Relaxed structures: Li3Ga2

Films of Li3Ga2 with (0001) faces were cut to different thicknesses. Each has the bulk's composition, and bare surfaces. The in-plane lattice was held at the bulk's, and all atoms relaxed.

The (0001) surface of Li3Ga2 (R-3m), 4.6 Å film, relaxed in r2SCAN (VASP) (doubtful):
5
Lattice="4.313 0 0 -2.1565 3.7352 0 0 0 16.6794" pbc="T T F"
Li 0 2.49 6.359
Ga 0 0 7.736
Li 2.157 1.245 8.34
Ga 0 2.49 8.944
Li 0 0 10.32

The (0001) surface of Li3Ga2 (R-3m), 9.2 Å film, relaxed in r2SCAN (VASP):
10
Lattice="4.313 0 0 -2.1565 3.7352 0 0 0 21.2775" pbc="T T F"
Ga 0 0 6.759
Li 0 2.49 7.297
Li 2.157 1.245 8.36
Li 0 0 9.403
Ga 0 2.49 10.114
Ga 2.157 1.245 11.164
Li 0 0 11.874
Li 0 2.49 12.918
Li 2.157 1.245 13.981
Ga 0 0 14.519

The (0001) surface of Li3Ga2 (R-3m), 13.8 Å film, relaxed in r2SCAN (VASP) (doubtful):
15
Lattice="4.313 0 0 -2.1565 3.7352 0 0 0 25.8756" pbc="T T F"
Ga 0 0 6.691
Li 0 2.49 7.266
Li 2.157 1.245 8.324
Li 0 0 9.41
Ga 0 2.49 10.106
Ga 2.157 1.245 11.088
Li 0 0 12.003
Li 0 2.49 12.938
Li 2.157 1.245 13.873
Ga 0 0 14.787
Ga 0 2.49 15.77
Li 2.157 1.245 16.466
Li 0 0 17.552
Li 0 2.49 18.609
Ga 2.157 1.245 19.185

The (0001) surface of Li3Ga2 (R-3m), 18.4 Å film, relaxed in r2SCAN (VASP) (doubtful):
20
Lattice="4.313 0 0 -2.1565 3.7352 0 0 0 30.4737" pbc="T T F"
Ga 0 0 6.719
Li 0 2.49 7.195
Li 2.157 1.245 8.379
Li 0 0 9.425
Ga 0 2.49 10.08
Ga 2.157 1.245 11.093
Li 0 0 11.988
Li 0 2.49 12.901
Li 2.157 1.245 13.899
Ga 0 0 14.806
Ga 0 2.49 15.668
Li 2.157 1.245 16.575
Li 0 0 17.573
Li 0 2.49 18.486
Ga 2.157 1.245 19.381
Ga 0 0 20.394
Li 0 2.49 21.049
Li 2.157 1.245 22.094
Li 0 0 23.279
Ga 0 2.49 23.755
